Relaxed structures: Ag2ZnSiO4

In Ag2ZnSiO4, one Si atom in 4 was replaced by Mg or Pb. All runs used one cell of 32 atoms, in which the atoms and the lattice relaxed.

Ag2ZnSiO4 (Pc), relaxed in PBEsol+D3 (SIESTA):
{"group": "Pc", "cell": {"a": 5.472, "b": 5.28, "c": 8.76, "beta": 127.45}, "sites": [["Ag", "2a", 0.7664, 0.2942, 0.2673], ["Ag", "2a", 0.9516, 0.208, 0.9776], ["O", "2a", 0.2145, 0.194, 0.5622], ["O", "2a", 0.345, 0.3836, 0.2678], ["O", "2a", 0.5081, 0.1693, 0.9489], ["O", "2a", 0.9087, 0.2905, 0.7059], ["Si", "2a", 0.2428, 0.3161, 0.7456], ["Zn", "2a", 0.4939, 0.1903, 0.4958]]}

Mg substituting for Si in Ag2ZnSiO4 (Pc), 1 in 4, relaxed in r2SCAN (VASP):
32
Lattice="5.497 5.5229 -0.192 -5.3991 5.4249 -0.0624 -5.4733 -0.2077 7.0953" pbc="T T T"
Zn 2.73 4.632 -0.061
Zn -2.713 4.38 -0.038
O 0.881 9.654 0.169
O 0.828 4.343 0.337
O -1.519 9.425 1.303
O -1.556 3.87 1.437
Si 0.079 9.142 1.501
Si 0.067 3.728 1.651
Ag -2.631 7.14 1.734
O 0.336 7.53 1.69
Ag -2.755 1.559 1.832
O 0.446 2.146 1.864
O -4.864 4.453 3.005
O 0.49 4.58 2.992
Zn -5.386 6.357 3.295
Zn -0.053 6.449 3.295
Ag -2.453 4.022 3.412
Ag -2.533 9.756 3.357
O -1.883 0.961 3.722
O -1.985 6.4 3.814
O -4.346 6.873 4.908
O -4.772 1.683 5.058
Si -2.728 7.031 5.132
Ag -5.52 9.048 5.082
Ag -5.379 3.794 5.205
Mg -2.854 1.617 5.263
O -2.333 8.617 5.281
O -2.349 3.47 5.435
O -2.311 6.294 6.537
Ag -5.689 6.262 6.61
O -7.849 6.048 6.807
Ag -5.376 0.681 6.894

Mg substituting for Si in Ag2ZnSiO4 (Pc), 1 in 4, relaxed in PBEsol (VASP):
32
Lattice="5.5258 5.5166 -0.2303 -5.4136 5.4047 -0.0852 -5.5061 -0.2559 6.9969" pbc="T T T"
Zn 2.718 4.675 -0.079
Zn -2.71 4.4 -0.031
O 0.902 9.649 0.086
O 0.82 4.333 0.28
O -1.511 9.413 1.225
O -1.554 3.841 1.421
Si 0.095 9.108 1.414
Si 0.08 3.692 1.607
O 0.327 7.476 1.563
Ag -2.661 7.24 1.698
O 0.461 2.095 1.789
Ag -2.894 1.578 1.882
O -4.857 4.401 2.974
O 0.549 4.539 2.95
Zn -5.422 6.307 3.195
Zn -0.06 6.403 3.192
Ag -2.463 9.647 3.252
Ag -2.428 3.964 3.356
O -7.313 6.272 3.568
O -1.991 6.324 3.7
O -4.354 6.828 4.807
Ag -5.58 8.956 4.929
O -4.812 1.67 4.985
Si -2.722 6.982 5.027
Ag -5.385 3.765 5.114
Mg -2.886 1.56 5.192
O -2.331 8.579 5.155
O -2.363 3.419 5.354
Ag -5.75 6.231 6.357
O -2.304 6.266 6.45
Ag -5.428 0.559 6.727
O -7.824 6.007 6.743

Mg substituting for Si in Ag2ZnSiO4 (Pc), 1 in 4, relaxed in PBEsol+D3 (SIESTA):
32
Lattice="5.5204 5.463 -0.2266 -5.306 5.251 -0.062 -5.4625 -0.2837 7.1028" pbc="T T T"
Zn 2.726 4.589 -0.112
Zn -2.629 4.259 -0.013
O 1.001 9.389 0.097
O 0.857 4.255 0.303
O -1.395 9.318 1.267
O -1.502 3.784 1.472
Si 0.198 8.931 1.459
Si 0.134 3.628 1.645
O 0.362 7.288 1.64
Ag -2.532 7.079 1.706
O 0.494 2.018 1.805
Ag -2.818 1.544 1.882
O -4.712 4.259 3.012
O 0.621 4.435 3.01
Zn -5.298 6.14 3.253
Zn 0.003 6.281 3.293
Ag -2.318 9.438 3.287
Ag -2.383 3.902 3.42
O -1.873 0.866 3.709
O -1.927 6.198 3.769
O -4.297 6.636 4.889
Ag -5.407 8.821 5.047
O -4.781 1.577 5.094
Si -2.669 6.837 5.103
Ag -5.388 3.668 5.194
O -2.281 8.444 5.224
Mg -2.858 1.499 5.27
O -2.292 3.344 5.427
Ag -5.61 6.098 6.587
O -2.255 6.167 6.558
Ag -5.434 0.575 6.903
O -7.738 5.836 6.861

Pb substituting for Si in Ag2ZnSiO4 (Pc), 1 in 4, relaxed in r2SCAN (VASP):
32
Lattice="5.4798 5.5434 -0.0795 -5.5484 5.6129 -0.1392 -5.4208 -0.1037 7.038" pbc="T T T"
Ag -0.178 0.935 0.021
Zn -2.782 4.401 0.007
Zn 2.737 4.632 -0.047
O 0.761 9.872 0.216
O 0.83 4.309 0.293
O -1.69 9.595 1.268
O -1.582 3.866 1.419
Si -0.091 9.366 1.524
Si 0.034 3.788 1.633
Ag -2.895 1.766 1.744
Ag -2.776 7.325 1.777
O 0.224 7.776 1.801
O 0.469 2.23 1.914
O -5.089 4.698 2.915
O 0.441 4.735 2.919
Zn -5.448 6.611 3.248
Zn -0.143 6.574 3.312
Ag -2.774 9.836 3.334
Ag -2.835 4.355 3.357
O -1.842 0.911 3.557
O -2.03 6.61 3.834
O -4.435 7.157 4.828
O -4.797 1.657 5.038
Ag -5.28 9.593 4.993
Ag -5.492 3.969 5.133
Si -2.819 7.233 5.123
Pb -2.737 1.651 5.278
O -2.373 8.8 5.341
O -2.039 3.602 5.401
O -2.476 6.419 6.506
O -7.748 6.185 6.833
Ag -5.422 6.443 6.788

Pb substituting for Si in Ag2ZnSiO4 (Pc), 1 in 4, relaxed in PBEsol (VASP):
32
Lattice="5.423 5.5428 -0.1031 -5.5171 5.6377 -0.2216 -5.3395 -0.1602 6.92" pbc="T T T"
O -2.362 6.337 -0.202
Zn 2.711 4.638 -0.078
Zn -2.759 4.435 -0.02
O 0.708 9.868 0.019
O 0.798 4.337 0.236
O -1.724 9.581 1.165
O -1.615 3.905 1.429
Si -0.107 9.35 1.356
Si 0.016 3.788 1.582
O 0.223 7.753 1.635
Ag -2.869 1.84 1.726
Ag -2.791 7.396 1.745
O 0.446 2.209 1.819
O -4.984 4.718 2.732
O 0.482 4.716 2.876
Zn -5.398 6.618 3.09
Zn -0.124 6.569 3.171
Ag -2.66 9.819 3.266
O -1.823 0.846 3.438
Ag -2.915 4.25 3.468
O -2.021 6.523 3.676
O -4.414 7.162 4.686
Ag -5.147 9.659 4.764
O -4.759 1.688 4.93
Ag -5.417 3.931 4.941
Si -2.785 7.185 4.976
Pb -2.688 1.585 5.194
O -2.282 8.746 5.2
O -1.886 3.524 5.298
O -2.448 6.37 6.373
Ag -5.42 6.314 6.526
Ag -5.533 0.765 6.887

Pb substituting for Si in Ag2ZnSiO4 (Pc), 1 in 4, relaxed in PBEsol+D3 (SIESTA):
32
Lattice="5.3917 5.471 -0.1048 -5.4581 5.5378 -0.2406 -5.2847 -0.184 6.9624" pbc="T T T"
Zn 2.699 4.514 -0.101
Ag -0.194 0.951 0.028
Zn -2.722 4.344 -0.004
O 0.727 9.722 -0.02
O 0.796 4.18 0.172
O -1.688 9.464 1.157
Si -0.067 9.239 1.346
O -1.594 3.894 1.479
Si 0.044 3.749 1.583
Ag -2.764 1.724 1.705
Ag -2.738 7.231 1.669
O 0.286 7.652 1.671
O 0.454 2.171 1.881
O -4.893 4.688 2.713
O 0.588 4.709 2.826
Zn -5.377 6.542 3.15
Zn -0.14 6.494 3.188
Ag -2.603 9.575 3.259
O -1.837 0.771 3.463
Ag -2.865 4.159 3.496
O -2.03 6.402 3.664
O -4.393 7.08 4.729
Ag -5.104 9.475 4.725
Ag -5.378 3.91 4.921
O -4.817 1.643 4.989
Si -2.756 7.059 4.994
Pb -2.729 1.5 5.227
O -2.21 8.608 5.237
O -1.838 3.426 5.312
O -2.428 6.226 6.387
O -7.529 6.026 6.714
Ag -5.267 6.216 6.662
